Relaxed structures: BN

Hydrostatic pressure was applied to BN. The atoms and the lattice relaxed at each pressure.

BN (P-6m2), at 0.5 GPa, relaxed in rev-vdW-DF2 (VASP):
{"group": "P-6m2", "cell": {"a": 2.509, "c": 6.396}, "sites": [["B", "1a", 0, 0, 0], ["B", "1d", "1/3", "2/3", 0.5], ["N", "1c", "1/3", "2/3", 0], ["N", "1f", "2/3", "1/3", 0.5]]}

BN (P-6m2), at 1 GPa, relaxed in rev-vdW-DF2 (VASP):
{"group": "P-6m2", "cell": {"a": 2.508, "c": 6.324}, "sites": [["B", "1a", 0, 0, 0], ["B", "1d", "1/3", "2/3", 0.5], ["N", "1c", "1/3", "2/3", 0], ["N", "1f", "2/3", "1/3", 0.5]]}
